Relaxed structures: W3ReS4Se4

In W3ReS4Se4 at 4 GPa, every W atom was replaced by Ti or Hf. Each began in the structure of W3ReS4Se4, and the atoms and the lattice relaxed at 4 GPa within its symmetry.

Hf3ReS4Se4 (P3m1), at 4 GPa, spin-polarized, relaxed in PBE+D3(BJ) (GPAW):
{"group": "P3m1", "cell": {"a": 3.448, "c": 23.344}, "sites": [["Hf", "1a", 0, 0, 0.1252], ["Hf", "1c", "2/3", "1/3", 0.3773], ["Hf", "1c", "2/3", "1/3", 0.87], ["Re", "1a", 0, 0, 0.6331], ["S", "1a", 0, 0, 0.8023], ["S", "1a", 0, 0, 0.9366], ["S", "1c", "2/3", "1/3", 0.191], ["S", "1c", "2/3", "1/3", 0.6916], ["Se", "1a", 0, 0, 0.3047], ["Se", "1a", 0, 0, 0.452], ["Se", "1c", "2/3", "1/3", 0.0505], ["Se", "1c", "2/3", "1/3", 0.5656]]}
